Relaxed structures: SrCoNiP2

One point defect at a time was put into SrCoNiP2: Ni-on-Co antisite; Ni vacancy; P-on-Ni antisite. The perfect cell has 25 atoms. Its lattice was held, and the atoms relaxed.

A neutral Ni-on-Co antisite in SrCoNiP2 (I-4m2), 25-atom cell, spin-polarized, relaxed in PBEsol:
{"group": "I-4", "cell": {"a": 8.492, "c": 11.133}, "sites": [["Co", "8g", 0.1, 0.7998, 0.7502], ["Ni", "2c", 0, 0.5, 0.25], ["Ni", "2d", 0, 0.5, 0.75], ["Ni", "8g", 0.1017, 0.8009, 0.2495], ["P", "4e", 0, 0, 0.1495], ["P", "8g", 0.0998, 0.3004, 0.6491], ["P", "8g", 0.1004, 0.297, 0.3518], ["Sr", "2b", 0, 0, 0.5], ["Sr", "8g", 0.0993, 0.3002, 0.001]]}

A neutral Ni vacancy in SrCoNiP2 (I-4m2), 25-atom cell, spin-polarized, relaxed in PBEsol:
{"group": "I-4", "cell": {"a": 8.492, "c": 11.133}, "sites": [["Co", "2a", 0, 0, 0], ["Co", "8g", 0.1047, 0.305, 0.501], ["Ni", "8g", 0.106, 0.3043, 0.0016], ["P", "4f", 0, 0.5, 0.6031], ["P", "8g", 0.0891, 0.8177, 0.4131], ["P", "8g", 0.0972, 0.8017, 0.1017], ["Sr", "2c", 0, 0.5, 0.25], ["Sr", "8g", 0.0996, 0.8021, 0.7469]]}

A neutral P-on-Ni antisite in SrCoNiP2 (I-4m2), 25-atom cell, spin-polarized, relaxed in PBEsol:
25
Lattice="-1.8989 5.6967 5.5664 -5.6967 -1.8989 5.5664 1.8989 -5.6967 5.5664" pbc="T T T"
Ni -0.024 -1.95 2.776
Co -1.991 0.035 2.778
P -0.099 -0.042 3.898
Sr -1.933 1.907 5.532
Sr -5.692 -1.891 5.629
Sr -1.969 -1.888 5.581
P -3.819 -3.874 7.231
P -3.817 3.845 7.221
P 0.049 -3.736 7.299
P -3.621 -0.008 7.444
Ni -1.915 -3.757 8.317
Co -0.097 -1.721 8.322
P -1.506 -0.004 8.321
Co -3.914 -2.025 8.386
Ni -5.623 -0.019 8.422
Co -3.896 2.012 8.384
P -1.979 -5.668 9.431
P -2.003 -1.943 9.532
P -5.789 1.901 9.47
P -1.982 1.912 9.525
Sr -3.758 -3.907 11.135
Sr -3.77 0.068 11.091
P -5.466 -1.91 12.429
Co -5.774 -0.179 13.849
Ni -3.815 -1.893 13.912
